Relaxed structures: AgPb4O4Cl

Biaxial strain was applied to a sheet of AgPb4O4Cl in its plane. Positive strain is tensile. Only the atoms relaxed in the strained cells.

A sheet of AgPb4O4Cl, relaxed in PBE (GPAW):
20
Lattice="8.3212 0 0 0 8.3212 0 0 0 19.1629" pbc="T T F"
Cl 4.161 0 6.628
Pb 1.298 1.49 8.126
Pb 5.651 2.863 8.126
Pb 2.67 5.459 8.126
Pb 7.023 6.831 8.126
O 7.562 1.989 9.006
O 2.172 3.402 9.006
O 6.149 4.92 9.006
O 0.759 6.332 9.006
Ag 4.161 0 9.107
Ag 0 4.161 10.056
O 1.989 0.759 10.157
O 4.92 2.172 10.157
O 3.402 6.149 10.157
O 6.332 7.562 10.157
Pb 6.831 1.298 11.037
Pb 2.863 2.67 11.037
Pb 5.459 5.651 11.037
Pb 1.49 7.023 11.037
Cl 0 4.161 12.535

A sheet of AgPb4O4Cl, -0.5% biaxial strain in its plane, relaxed in PBE (GPAW):
20
Lattice="8.2801 0 0 0 8.2801 0 0 0 19.1629" pbc="T T F"
Cl 4.14 0 6.624
Pb 1.296 1.474 8.121
Pb 5.614 2.844 8.121
Pb 2.666 5.436 8.121
Pb 6.984 6.806 8.121
O 7.524 1.975 9.002
O 2.165 3.384 9.002
O 6.115 4.896 9.002
O 0.756 6.305 9.002
Ag 4.14 0 9.107
Ag 0 4.14 10.056
O 1.975 0.756 10.161
O 4.896 2.165 10.161
O 3.384 6.115 10.161
O 6.305 7.524 10.161
Pb 6.806 1.296 11.042
Pb 2.844 2.666 11.042
Pb 5.436 5.614 11.042
Pb 1.474 6.984 11.042
Cl 0 4.14 12.539

A sheet of AgPb4O4Cl, +0.5% biaxial strain in its plane, relaxed in PBE (GPAW):
20
Lattice="8.3633 0 0 0 8.3633 0 0 0 19.1629" pbc="T T F"
Cl 4.182 0 6.63
Pb 1.3 1.508 8.132
Pb 5.689 2.882 8.132
Pb 2.674 5.482 8.132
Pb 7.063 6.855 8.132
O 7.601 2.003 9.011
O 2.178 3.419 9.011
O 6.185 4.944 9.011
O 0.762 6.36 9.011
Ag 4.182 0 9.106
Ag 0 4.182 10.057
O 2.003 0.762 10.152
O 4.944 2.178 10.152
O 3.419 6.185 10.152
O 6.36 7.601 10.152
Pb 6.855 1.3 11.031
Pb 2.882 2.674 11.031
Pb 5.482 5.689 11.031
Pb 1.508 7.063 11.031
Cl 0 4.182 12.533

A sheet of AgPb4O4Cl, +1% biaxial strain in its plane, relaxed in PBE (GPAW):
20
Lattice="8.4049 0 0 0 8.4049 0 0 0 19.1629" pbc="T T F"
Cl 4.202 0 6.631
Pb 1.301 1.526 8.137
Pb 5.728 2.901 8.137
Pb 2.677 5.504 8.137
Pb 7.104 6.879 8.137
O 7.639 2.018 9.017
O 2.185 3.437 9.017
O 6.22 4.968 9.017
O 0.766 6.387 9.017
Ag 4.202 0 9.103
O 2.018 0.766 10.146
O 4.968 2.185 10.146
Ag 0 4.202 10.06
O 3.437 6.22 10.146
O 6.387 7.639 10.146
Pb 6.879 1.301 11.026
Pb 2.901 2.677 11.026
Pb 5.504 5.728 11.026
Pb 1.526 7.104 11.026
Cl 0 4.202 12.532
